Monoclinic CaMnF5 from first principles

The starting structure is Materials Project mp-557426.

VASP relaxed the atoms and the lattice in PBE+U, with PBE PAW potentials (F, Ca_pv, Mn_pv), a 520 eV cutoff, Gaussian smearing of 0.05 eV, U = 3.9 eV on Mn d and 4×3×2 k-points along the computed cell's own vectors. r2SCAN was run once at that geometry, with no U, from the same starting spins. The spins are collinear and spin–orbit coupling is left out, so no moment has an orbital part. An atom's moment is the part within a sphere round it, so the atoms' moments needn't add up to the cell's. In a test, such moments on V to Ni lay typically 0.2 to 0.4 μB from measured ordered moments. In a test, a search of spin orders like the one below ended with antiparallel spins for three in four known antiferromagnets, and with parallel ones for seven in eight ferromagnets.

Computing times, on virtual CPUs of a shared Intel Xeon server
Method | k-points | Work | Runs | Total CPU time
PBE+U (VASP) | 4×3×2 | 1 cell of 28 atoms, relaxed | 8 | 6.9 h
r2SCAN (VASP) | 4×3×2 | 1 cell of 28 atoms, fixed geometry | 1 | 2.2 h
A total includes any relaxation, mostly from another method's geometry, and further runs for band edges, spin states, other properties or references, whose cells and meshes can differ.

The PBE+U formation energy is against the pure elements, each relaxed by the same method but with no U on Mn. It includes the fitted corrections of Wang et al. (2021) that the Materials Project uses: −0.462 eV for each F and −1.668 eV for each Mn. In a test on known compounds, such values lay typically 0.05 eV per atom from measured enthalpies, and over 0.18 in one case of ten. It doesn't show whether the crystal is stable against other compounds.

The crystal is monoclinic (C2/c). Its 28-atom cell in fractional coordinates:
a, b, c = 5.585, 7.94, 10.692 Å; α, β, γ = 108.2°, 100°, 70.17°
F 0.7988 0.25 0.9512
F 0.7012 0.75 0.5488
F 0.7165 0.1168 0.6208
F 0.269 0.3832 0.8937
F 0.899 0.4663 0.6528
F 0.3045 0.0337 0.6438
F 0.601 0.5337 0.8472
F 0.1955 0.9663 0.8562
F 0.231 0.6168 0.6063
F 0.7835 0.8832 0.8792
F 0.2988 0.25 0.4512
F 0.2012 0.75 0.0488
F 0.2165 0.1168 0.1208
F 0.769 0.3832 0.3937
F 0.399 0.4663 0.1528
F 0.8045 0.0337 0.1438
F 0.101 0.5337 0.3472
F 0.6955 0.9663 0.3562
F 0.731 0.6168 0.1063
F 0.2835 0.8832 0.3792
Ca 0.5219 0.75 0.7281
Ca 0.9781 0.25 0.7719
Ca 0.0219 0.75 0.2281
Ca 0.4781 0.25 0.2719
Mn 0.5 0.5 0
Mn 0 0 0
Mn 0 0.5 0.5
Mn 0.5 0 0.5

Spin moments in μB, in the same order of atoms:
PBE+U: 0.00 0.00 0.00 0.00 0.00 0.00 0.00 0.00 0.00 0.00 0.00 0.00 0.00 0.00 0.00 0.00 0.00 0.00 0.00 0.00 0.00 0.00 0.00 0.00 3.81 −3.81 −3.81 3.81
r2SCAN: 0.00 0.00 0.01 0.01 −0.01 0.01 0.01 −0.01 −0.01 −0.01 0.00 0.00 −0.01 −0.01 0.01 −0.01 −0.01 0.01 0.01 0.01 0.00 0.00 0.00 0.00 3.73 −3.73 −3.73 3.73

Net spin moment of the 28-atom cell: PBE+U gives 0.00 μB, r2SCAN gives 0.00 μB
Formation energy: PBE+U gives −3.434 eV/atom
Volume: PBE+U gives 15.09 Å³ per atom

In PBE+U the state given has antiparallel spins that cancel, and a gap at the computed k-points. Its spins started with sizes of 5 μB on Mn. The cell was doubled to hold this order. The crystal was first relaxed from a start with parallel spins, and two other patterns of signs were then tried at that geometry. The lower lay 16 meV per atom of Mn below the first state, so it was relaxed in its turn and is the one given. The first had parallel spins, with a net moment of 16.00 μB for this cell. An order that wasn't tried may lie lower. The relaxation kept the symmetry of the atoms and their starting spins. Any distortions of under 0.02 Å were then averaged out.